Relaxed structures: CsAu

In CsAu, a fraction x of the Cs atoms was replaced by Rb. Every composition used one cell of 8 atoms with 4 of these sites, and the atoms and the lattice relaxed.

Cs3RbAu4 (Im-3m), relaxed in LDA (VASP):
{"group": "Im-3m", "cell": {"a": 8.053}, "sites": [["Au", "8c", 0.25, 0.25, 0.25], ["Cs", "6b", 0, 0, 0.5], ["Rb", "2a", 0, 0, 0]]}

CsRbAu2 (P4/mmm), relaxed in r2SCAN (VASP):
{"group": "P4/mmm", "cell": {"a": 5.939, "c": 4.194}, "sites": [["Au", "2e", 0, 0.5, 0.5], ["Cs", "1c", 0.5, 0.5, 0], ["Rb", "1a", 0, 0, 0]]}

CsRbAu2 (P4/mmm), relaxed in LDA (VASP):
{"group": "P4/mmm", "cell": {"a": 5.649, "c": 3.977}, "sites": [["Au", "2e", 0, 0.5, 0.5], ["Cs", "1c", 0.5, 0.5, 0], ["Rb", "1a", 0, 0, 0]]}

CsRb3Au4 (Im-3m), relaxed in LDA (VASP):
{"group": "Im-3m", "cell": {"a": 7.901}, "sites": [["Au", "8c", 0.25, 0.25, 0.25], ["Cs", "2a", 0, 0, 0], ["Rb", "6b", 0, 0, 0.5]]}
